Crystal record: Cd5HgS3Se3 (Cm)

The starting structure is that of CdS (P6_3mc), with 1/2 of the S replaced by Se and 1/6 of the Cd replaced by Hg in one ordered arrangement.

Method
PBEsol: plane-wave DFT (VASP), gave the structure
HSE06@PBE: hybrid DFT (GPAW), at the PBEsol geometry
MACE-MPA-0: machine-learned potential, relaxed for itself

Computing times, on virtual CPUs of a shared server
Method | k-points | One run
PBEsol (VASP) | 6×6×3 | not given
r2SCAN+rVV10 (VASP) | 6×6×3 | not given
HSE06@PBE (GPAW) | 3×3×2 | 8.2 min on 4 CPUs
MACE-MPA-0 | n/a | under 1 s on 1 CPU
One run is the wall time to compute the 12-atom cell from scratch, at fixed geometry with those k-points, plus any analysis of its bands, orbitals and charges, which differs between methods.

Spin-orbit coupling is left out of the properties listed below, though the crystal holds Hg. The formation energy's elemental references include the S8 molecule.

Structure
The crystal is monoclinic (Cm). Its primitive cell in POSCAR format:
Cd5HgS3Se3
1.0
1.106 -4.0789 0
6.9695 4.0791 -0.0006
-2.5713 -0.6972 9.6923
S Se Cd Hg
3 3 5 1
Direct
0.07 0.14 0.2689
0.3478 0.6955 0.3237
0.7376 0.4753 0.5893
0.4013 0.8025 0.9304
0.6808 0.3617 0.9865
0.0152 0.0304 0.6481
0.2793 0.5586 0.0674
0.9415 0.883 0.381
0.222 0.444 0.4433
0.617 0.2339 0.716
0.8858 0.7717 0.7713
0.5557 0.1115 0.12

Properties
Property | Method and value
Band gap (eV) | PBEsol gives 0.42, HSE06@PBE gives 1.37
Formation energy (eV/atom) | PBEsol gives −0.514, MACE-MPA-0 gives −0.560
Volume per atom (Å³) | PBEsol gives 26.60, MACE-MPA-0 gives 28.36
Bulk modulus (GPa) | MACE-MPA-0 gives 44
Harmonic-mean electron mass (m_e) | PBEsol gives 0.055
Harmonic-mean hole mass (m_e) | PBEsol gives 0.16

In PBEsol the gap is direct; the valence edge is mainly Se p and S p; the conduction edge is mainly Cd s and S s.

Stability
At 0 K, MACE-MPA-0 finds no imaginary vibration in a supercell of 24 atoms.